Monoclinic MnIrO4 from first principles

This crystal was modelled from MnCoO4 (P21) by replacing Co by Ir.

We optimised the atoms and lattice with plane-wave rVV10 in our DFT code, keeping the symmetry. We then ran rVV10+SOC (VASP) and all-electron LDA (FLEUR) on the result.

Computing times, on virtual CPUs of a shared AMD EPYC server
Method | k-points | One run
rVV10 (our DFT code) | 11×4×6 | 3 min on 1 CPU
rVV10+SOC (VASP) | 11×4×6 | not given
LDA (FLEUR) | 11×4×6 | not given
r2SCAN+D3(BJ) (our DFT code) | 11×4×6 | 88 s on 2 CPUs
HSE06+D3(BJ) (VASP) | 6×2×4 | not given
One run is the wall time to compute the 12-atom cell from scratch, at fixed geometry with those k-points, plus any analysis of its bands, orbitals and charges, which differs between methods.

rVV10 often misses the gap of magnetic compounds like this one. The formation energy's elemental references include antiferromagnetic fcc Mn. The density of states is a broadened average over interpolated bands, and can be 20% or more from the value at the Fermi level itself. Bulk MnIrO4 was computed with parallel spins. At its relaxed geometry under rVV10, one antiparallel start ends about 30 meV per magnetic atom higher, and no other order was tried. The geometry comes from the rVV10 functional, which tends to make lattice constants too large, by up to about 3%.

data_MnIrO4
_symmetry_space_group_name_H-M 'P21'
_symmetry_Int_Tables_number 4
_cell_length_a 3.042
_cell_length_b 8.789
_cell_length_c 5.234
_cell_angle_alpha 90
_cell_angle_beta 90.33
_cell_angle_gamma 90
loop_
_atom_site_label
_atom_site_fract_x
_atom_site_fract_y
_atom_site_fract_z
O1 0.1102 0.6067 0.0239
O2 0.1095 0.392 0.7138
O3 0.6085 0.3918 0.1902
O4 0.3894 0.1096 0.4515
Mn1 0.3903 0.9997 0.1314
Ir1 0.1097 0.5 0.3695

At 0 K, rVV10 finds a vibration that is very soft or unstable. r2SCAN+D3(BJ) in our DFT code relaxes the crystal into a higher symmetry, or very nearly so.

Formation energy (eV/atom): rVV10 gives −1.210
Spin moment per atom (μB): rVV10 gives 0.36, rVV10+SOC gives 0.43, LDA gives 0.39
Volume per atom (Å³): rVV10 gives 11.66
Density of states within 0.4 eV of E_F (states/eV per atom): rVV10 gives 0.49, rVV10+SOC gives 0.42, LDA gives 0.55

It has no band gap in rVV10, and the states at the Fermi level are mainly Ir d and O p. The hybrid HSE06+D3(BJ) in our DFT code has no result, as its electronic state failed the program's own checks.